Computed properties of Zr2Nb3CrN6 (P3m1)

This crystal was derived from Hf2Nb3CrN6 (P3m1; itself made from NbN by substitution) by replacing Hf by Zr.

Structure relaxed by PBEsol in our DFT code. Also run on that structure: the hybrid HSE06 (our DFT code). Relaxed separately: the machine-learned potential MACE-MPA-0.

Computing times, on virtual CPUs of a shared AMD EPYC server
Method | k-points | One run
PBEsol (our DFT code) | 11×11×2 | 82 s on 1 CPU
r2SCAN (our DFT code) | 11×11×2 | 61 s on 1 CPU
OFR2 (VASP) | 11×11×2 | not given
HSE06 (our DFT code) | 10×10×2 | 56 s on 8 CPUs
MACE-MPA-0 | n/a | under 1 s on 1 CPU
PBEsol+DMFT (w2dynamics) | 12×12×2 | not given
One run is the wall time to compute the 12-atom cell from scratch, at fixed geometry with those k-points, plus any analysis of its bands, orbitals and charges, which differs between methods. DMFT's k-points and times are for primitive cells, which can have fewer atoms, and one run covers its bands and all the iterations of its loop.

A machine-learned potential finds that this structure, once disturbed, distorts and gains at least 12 meV per atom. HSE06 tends to make a metal's bands too wide and its moments too large, so a GGA is often nearer to measurement. The density of states is a broadened average over interpolated bands, and can be 20% or more from the value at the Fermi level itself. Bulk Zr2Nb3CrN6 was computed with parallel spins. At its relaxed geometry under PBEsol, the lower of two antiparallel starts ends within 15 meV per magnetic atom, so the true order is left open.

Trigonal, P3m1 (No. 156), with a = 3.118 Å, c = 15.037 Å
N 1a (0, 0, 0.9891), 1b (1/3, 2/3, 0.1689), 1c (2/3, 1/3, 0.3494), 1a (0, 0, 0.5161), 1b (1/3, 2/3, 0.6563), 1c (2/3, 1/3, 0.8208)
Cr 1c (2/3, 1/3, 0.5847)
Nb 1b (1/3, 2/3, 0.4303), 1a (0, 0, 0.7404), 1b (1/3, 2/3, 0.9056)
Zr 1c (2/3, 1/3, 0.0793), 1a (0, 0, 0.2591)

At 0 K, MACE-MPA-0 finds it unstable, with imaginary vibration in a supercell of 48 atoms (down to 96i cm⁻¹).

Property | PBEsol | HSE06 | MACE-MPA-0
Formation energy (eV/atom) | −1.298 | n/a | −1.127
Spin moment per atom (μB) | 0.16 | 0.16 | n/a
Volume per atom (Å³) | 10.55 | n/a | 10.98
Bulk modulus (GPa) | n/a | n/a | 275
Density of states within 0.4 eV of E_F (states/eV per atom) | 0.41 | 0.30 | n/a

It has no band gap in PBEsol. It has none in HSE06 either. Dynamical mean-field theory (PBEsol+DMFT in w2dynamics; U = 5.7 eV and J = 0.7 eV on Cr d; U = 3.1 eV and J = 0.48 eV on Nb d; a static U of 6 eV on N p) describes the paramagnet at 600 K. Such results depend on U and J, and some true Mott insulators stay metals. The paramagnet is a bad metal, in which d electrons of Cr scatter too strongly to form quasiparticles, so it has no mass enhancement. It has unscreened d moments of up to 2.0 μB.